Tetragonal Nb8Ni3Pt from first principles

This crystal was derived from Nb2Pd (P4/nmm) by replacing Pd by Pt, then replacing 75% of the Pt by Ni in an ordered pattern.

Method
r2SCAN: meta-GGA DFT, gave the structure
HISS: hybrid DFT, relaxed for itself
PBEsol: plane-wave DFT, relaxed for itself

Computing times, on virtual CPUs of a shared AMD EPYC server
Method | k-points | One run
r2SCAN | 6×6×6 | 89 s on 1 CPU
PBEsol | 6×6×6 | 57 s on 1 CPU
HISS | 6×6×6 | 93 s on 8 CPUs
One run is the wall time to compute the 12-atom cell from scratch, at fixed geometry with those k-points, plus any analysis of its bands, orbitals and charges, which differs between methods.

r2SCAN: This metal's shear constants change too much with the k-mesh or smearing to give. The properties listed below are for a state with no moment on Ni. HISS tends to make a metal's bands too wide and its moments too large, so a GGA is often nearer to measurement. HISS is a doubly range-separated hybrid on PBE, with exact exchange only at middle range. The density of states is a broadened average over interpolated bands, and can be 20% or more from the value at the Fermi level itself.

Structure
The crystal is tetragonal (I4mm). Its primitive cell in extended XYZ format, in Å:
12
Lattice="-3.2505 3.2505 0 -3.2505 -3.2505 0 3.2505 0 9.0782" pbc="T T T"
Nb -4.876 0 0.809
Nb -1.625 0 0.809
Nb 0 1.625 8.276
Nb 0 -1.625 8.325
Nb 1.625 0 6.557
Nb -1.625 0 6.557
Nb -3.251 -1.625 2.567
Nb -3.251 1.625 2.516
Ni -4.876 0 3.811
Ni -1.625 0 3.811
Ni 0 1.625 5.226
Pt 0 -1.625 5.206

Properties
Property | r2SCAN | HISS | PBEsol
Formation energy (eV/atom) | −0.180 | n/a | −0.184
Volume per atom (Å³) | 15.99 | 15.77 | 15.63
Bulk modulus (GPa) | 194 | n/a | 201
Density of states within 0.4 eV of E_F (states/eV per atom) | 0.85 | 0.66 | 0.88

It has no band gap in r2SCAN, and the states at the Fermi level are mainly Nb d. It has none in HISS either.

Stability
At 0 K, PBEsol finds no imaginary vibration at the zone centre.